Monoclinic Cu2CdGeS2Se2 from first principles

The starting structure is a calculated one from the Open Quantum Materials Database.

Method
VASP relaxed the cell in HSE06, with PBE PAW potentials (S, Cu, Ge_d, Se, Cd), a 500 eV cutoff, Gaussian smearing of 0.02 eV, 25% exact exchange screened at 0.2 1/Å, and energies, forces and stresses corrected to twice the k-points along each axis by r2SCAN's change. A copy was also relaxed with r2SCAN (VASP) and the machine-learned potential MACE-MPA-0.

Computing times, on virtual CPUs of a shared Intel Xeon server
Method | k-points | One run
HSE06 (VASP) | 3×3×3 | not given
r2SCAN (VASP) | 6×6×6 | not given
mBJ (VASP) | 6×6×6 | not given
TASK (GPAW) | 6×6×6 | 5.8 min on 2 CPUs
HSE12 (VASP) | 3×3×3 | not given
MACE-MPA-0 | n/a | under 1 s on 1 CPU
One run is the wall time to compute the 8-atom cell from scratch, at fixed geometry with those k-points, plus any analysis of its bands, orbitals and charges, which differs between methods. Semilocal runs correct the energies, forces and stresses of HSE06 (VASP) for a coarse k-mesh, and a single run's time leaves them out.

The formation energy's elemental references include the S8 molecule. The HSE06 k-mesh is coarse, which can put its gap about 0.05 eV off.

Structure
The crystal is monoclinic (C2). Its primitive cell in POSCAR format:
Cu2CdGeS2Se2
1.0
6.09 -2.8252 -0.005
6.09 2.8252 -0.005
-2.5631 0 5.0513
S Cu Ge Se Cd
2 2 1 2 1
Direct
0.8964 0.3599 0.4005
0.6401 0.1036 0.5995
0.2513 0.2493 0.2782
0.7507 0.7487 0.7218
0.9857 0.0143 0.5
0.3575 0.9137 0.8618
0.0863 0.6425 0.1382
0.5043 0.4957 0

Stability
At 0 K, MACE-MPA-0 finds no imaginary vibration in a supercell of 64 atoms.

Properties
Method | Band gap (eV) | Formation energy (eV/atom) | Volume per atom (Å³) | Bulk modulus (GPa)
HSE06 | 1.30 | −0.495 | 21.72 | n/a
r2SCAN | 0.45 | −0.472 | 21.39 | n/a
MACE-MPA-0 | n/a | −0.380 | 22.10 | 59

In HSE06 the gap is direct; the valence edge is mainly Cu d and Se p. Local-orbital LDA in the program GPAW disagrees on the band gap, giving 0.00 eV. LDA in the program GPAW disagrees on the band gap, giving 0.03 eV.